Relaxed structures: Ca2SiO4

Shear strain was applied to Ca2SiO4 between [001] and [100]. The strain is the decrease of the right angle between them, in hundredths of a radian. Only the atoms relaxed in the strained cells.

Ca2SiO4 (I4/mmm), relaxed in rev-vdW-DF2 (VASP):
{"group": "I4/mmm", "cell": {"a": 3.577, "c": 11.65}, "sites": [["Ca", "4e", 0, 0, 0.3535], ["O", "4c", 0, 0.5, 0], ["O", "4e", 0, 0, 0.1564], ["Si", "2a", 0, 0, 0]]}

Ca2SiO4 (I4/mmm), relaxed in vdW-DF3-opt1 (Quantum ESPRESSO):
{"group": "I4/mmm", "cell": {"a": 3.569, "c": 11.612}, "sites": [["Ca", "4e", 0, 0, 0.3535], ["O", "4c", 0, 0.5, 0], ["O", "4e", 0, 0, 0.1565], ["Si", "2a", 0, 0, 0]]}

Ca2SiO4 (I4/mmm), +1.5% shear strain between [001] and [100], relaxed in HSE06 (our DFT code):
{"group": "C2/m", "cell": {"a": 12.109, "b": 3.567, "c": 3.567, "beta": 106.27}, "sites": [["Ca", "4i", 0.1459, 0.5, 0.6441], ["O", "2b", 0, 0.5, 0], ["O", "2c", 0, 0, 0.5], ["O", "4i", 0.155, 0, 0.1499], ["Si", "2a", 0, 0, 0]]}

Ca2SiO4 (I4/mmm), +1.5% shear strain between [001] and [100], relaxed in PBEsol (our DFT code):
{"group": "C2/m", "cell": {"a": 12.064, "b": 3.565, "c": 3.566, "beta": 106.33}, "sites": [["Ca", "4i", 0.1463, 0.5, 0.6446], ["O", "2b", 0, 0.5, 0], ["O", "2c", 0, 0, 0.5], ["O", "4i", 0.1562, 0, 0.1511], ["Si", "2a", 0, 0, 0]]}

Ca2SiO4 (I4/mmm), +1.5% shear strain between [001] and [100], relaxed in r2SCAN (our DFT code):
{"group": "C2/m", "cell": {"a": 12.122, "b": 3.566, "c": 3.567, "beta": 106.25}, "sites": [["Ca", "4i", 0.1462, 0.5, 0.6443], ["O", "2b", 0, 0.5, 0], ["O", "2c", 0, 0, 0.5], ["O", "4i", 0.1553, 0, 0.1502], ["Si", "2a", 0, 0, 0]]}

Ca2SiO4 (I4/mmm), +3% shear strain between [001] and [100], relaxed in HSE06 (our DFT code):
{"group": "C2/m", "cell": {"a": 12.058, "b": 3.567, "c": 3.567, "beta": 105.48}, "sites": [["Ca", "4i", 0.1459, 0.5, 0.6423], ["O", "2b", 0, 0.5, 0], ["O", "2c", 0, 0, 0.5], ["O", "4i", 0.155, 0, 0.1448], ["Si", "2a", 0, 0, 0]]}

Ca2SiO4 (I4/mmm), +3% shear strain between [001] and [100], relaxed in PBEsol (our DFT code):
{"group": "C2/m", "cell": {"a": 12.014, "b": 3.565, "c": 3.566, "beta": 105.54}, "sites": [["Ca", "4i", 0.1463, 0.5, 0.6429], ["O", "2b", 0, 0.5, 0], ["O", "2c", 0, 0, 0.5], ["O", "4i", 0.1562, 0, 0.1459], ["Si", "2a", 0, 0, 0]]}

Ca2SiO4 (I4/mmm), +3% shear strain between [001] and [100], relaxed in r2SCAN (our DFT code):
{"group": "C2/m", "cell": {"a": 12.071, "b": 3.566, "c": 3.567, "beta": 105.46}, "sites": [["Ca", "4i", 0.1462, 0.5, 0.6423], ["O", "2b", 0, 0.5, 0], ["O", "2c", 0, 0, 0.5], ["O", "4i", 0.1553, 0, 0.1451], ["Si", "2a", 0, 0, 0]]}

Ca2SiO4 (I4/mmm), +4.5% shear strain between [001] and [100], relaxed in HSE06 (our DFT code):
{"group": "C2/m", "cell": {"a": 12.008, "b": 3.567, "c": 3.568, "beta": 104.69}, "sites": [["Ca", "4i", 0.1459, 0.5, 0.6405], ["O", "2b", 0, 0.5, 0], ["O", "2c", 0, 0, 0.5], ["O", "4i", 0.155, 0, 0.1397], ["Si", "2a", 0, 0, 0]]}

Ca2SiO4 (I4/mmm), +4.5% shear strain between [001] and [100], relaxed in PBEsol (our DFT code):
{"group": "C2/m", "cell": {"a": 11.964, "b": 3.565, "c": 3.566, "beta": 104.75}, "sites": [["Ca", "4i", 0.1464, 0.5, 0.6412], ["O", "2b", 0, 0.5, 0], ["O", "2c", 0, 0, 0.5], ["O", "4i", 0.1562, 0, 0.1408], ["Si", "2a", 0, 0, 0]]}

Ca2SiO4 (I4/mmm), +4.5% shear strain between [001] and [100], relaxed in r2SCAN (our DFT code):
{"group": "C2/m", "cell": {"a": 12.021, "b": 3.566, "c": 3.567, "beta": 104.67}, "sites": [["Ca", "4i", 0.1463, 0.5, 0.6404], ["O", "2b", 0, 0.5, 0], ["O", "2c", 0, 0, 0.5], ["O", "4i", 0.1553, 0, 0.14], ["Si", "2a", 0, 0, 0]]}

Ca2SiO4 (I4/mmm), +4.5% shear strain between [001] and [100], relaxed in rev-vdW-DF2 (VASP):
{"group": "C2/m", "cell": {"a": 12.034, "b": 3.577, "c": 3.578, "beta": 104.7}, "sites": [["Ca", "4i", 0.1465, 0.5, 0.6408], ["O", "2b", 0, 0.5, 0], ["O", "2c", 0, 0, 0.5], ["O", "4i", 0.1564, 0, 0.1412], ["Si", "2a", 0, 0, 0]]}

Ca2SiO4 (I4/mmm), +4.5% shear strain between [001] and [100], relaxed in vdW-DF3-opt1 (Quantum ESPRESSO):
{"group": "C2/m", "cell": {"a": 11.996, "b": 3.569, "c": 3.57, "beta": 104.72}, "sites": [["Ca", "4i", 0.1466, 0.5, 0.6408], ["O", "2b", 0, 0.5, 0], ["O", "2c", 0, 0, 0.5], ["O", "4i", 0.1565, 0, 0.1412], ["Si", "2a", 0, 0, 0]]}

Ca2SiO4 (I4/mmm), +4.5% shear strain between [001] and [100], relaxed in WC (SIESTA):
{"group": "C2/m", "cell": {"a": 12.009, "b": 3.574, "c": 3.575, "beta": 104.73}, "sites": [["Ca", "4i", 0.1467, 0.5, 0.6407], ["O", "2b", 0, 0.5, 0], ["O", "2c", 0, 0, 0.5], ["O", "4i", 0.1566, 0, 0.141], ["Si", "2a", 0, 0, 0]]}
